Computed properties of HfTiIr4Zn2 (I-4m2)

This crystal was modelled from HfTiIr4Zn2 (P4/mmm) by rearranging the Zn and Hf atoms into a pattern of space group I-4m2.

Structure relaxed by r2SCAN in the program VASP. Also run on that structure: OFR2 (VASP). Relaxed separately: PBEsol (GPAW) and the machine-learned potential PET-OMat-S.

Computing times, on virtual CPUs of a shared AMD EPYC server
Method | k-points | One run
r2SCAN (VASP) | 5×5×5 | not given
r2SCAN (GPAW) | 5×5×5 | 28 min on 8 CPUs
PBEsol (GPAW) | 5×5×5 | 3.6 min on 8 CPUs
OFR2 (VASP) | 5×5×5 | not given
PET-OMat-S | n/a | under 1 s on 1 CPU
One run is the wall time to compute the 16-atom cell from scratch, at fixed geometry with those k-points, plus any analysis of its bands, orbitals and charges, which differs between methods.

OFR2 is an orbital-free form of r2SCAN, made for metals, which takes the density's Laplacian in place of the kinetic energy density. The density of states is a broadened average over interpolated bands, and can be 20% or more from the value at the Fermi level itself.

Property | r2SCAN | PBEsol | PET-OMat-S | OFR2
Formation energy (eV/atom) | −0.733 | −0.601 | −0.654 | n/a
Volume per atom (Å³) | 14.83 | 14.60 | 15.12 | n/a
Bulk modulus (GPa) | n/a | n/a | 209 | n/a
Density of states within 0.4 eV of E_F (states/eV per atom) | 0.37 | 0.37 | n/a | 0.42

It has no band gap in r2SCAN, and the states at the Fermi level are mainly Ir d.

At 0 K, PET-OMat-S finds no imaginary vibration in a supercell of 64 atoms. In r2SCAN another ordering, of space group P4/mmm, lies 87 meV/atom lower.

The crystal is tetragonal (I-4m2). Its primitive cell in extended XYZ format, in Å:
16
Lattice="-4.3624 4.3624 0 -4.3624 -4.3624 0 4.3624 0 6.2354" pbc="T T T"
Ti -2.181 -2.181 3.108
Ti -2.181 2.181 3.127
Zn 0 0 3.118
Zn -2.181 -2.181 0
Zn -4.362 0 6.169
Zn -4.362 0 0.066
Hf -4.362 0 3.118
Hf -2.181 2.181 0
Ir -4.342 -2.217 1.573
Ir -4.383 2.217 1.573
Ir -0.02 2.146 4.662
Ir 0.02 -2.146 4.662
Ir -6.579 0.02 1.573
Ir -2.146 -0.02 1.573
Ir 2.146 -0.02 4.662
Ir -2.146 0.02 4.662